Hexagonal EuY2Ni9Ga6 from first principles

The starting structure is that of YCo3Ga2 (P6/mmm), with the Y on one of its sites replaced by Eu, and Co replaced by Ni.

VASP relaxed the atoms and the lattice in PBE+U, with PBE PAW potentials (Ni_pv, Ga_d, Y_sv, Eu), a 520 eV cutoff, Gaussian smearing of 0.1 eV, U = 6 eV on Eu f and 4×4×7 k-points along the computed cell's own vectors. The spins are collinear and spin–orbit coupling is left out, so no moment has an orbital part. An atom's moment is the part within a sphere round it, so the atoms' moments needn't add up to the cell's.

Computing times, on virtual CPUs of a shared Intel Xeon server
Method | k-points | Work | Runs | Total CPU time
PBE+U (VASP) | 4×4×7 | 1 cell of 18 atoms, relaxed | 3 | 13 h
A total includes any relaxation, mostly from another method's geometry, and further runs for band edges, spin states, other properties or references, whose cells and meshes can differ.

The PBE+U formation energy is against the pure elements, each relaxed by the same method, and has no fitted corrections. In a test on known compounds, such values lay typically 0.05 eV per atom from measured enthalpies, and over 0.18 in one case of ten. It doesn't show whether the crystal is stable against other compounds.

The crystal is hexagonal, P6/mmm (No. 191), with a = 9.057 Å, c = 3.875 Å. These and the sites are of the conventional cell, and the computed one has 18 atoms.

Element | Site | Position | Spin moment in PBE+U (μB)
Ni | 3f | 0, 1/2, 0 | −0.01
Ni | 6l | 0.1848, 0.3696, 0 | −0.02
Ga | 6k | 0, 0.3207, 1/2 | 0.00
Y | 2d | 1/3, 2/3, 1/2 | 0.00
Eu | 1a | 0, 0, 0 | 6.73

Net spin moment of the 18-atom cell: PBE+U gives 6.98 μB
Formation energy: PBE+U gives −0.513 eV/atom
Volume: PBE+U gives 15.29 Å³ per atom

In PBE+U the state given has parallel spins, and no gap or one of under 0.1 eV. Its spins started with sizes of 1.5 μB on Ni and 7 μB on Eu. The crystal was first relaxed from a start with the spin of Eu opposed to those of the 3d metals, and one other pattern of signs was then tried at that geometry. That ended with much the same moments as the first. An order that wasn't tried may lie lower. The relaxation kept the symmetry of the atoms and their starting spins. Any distortions of under 0.02 Å were then averaged out.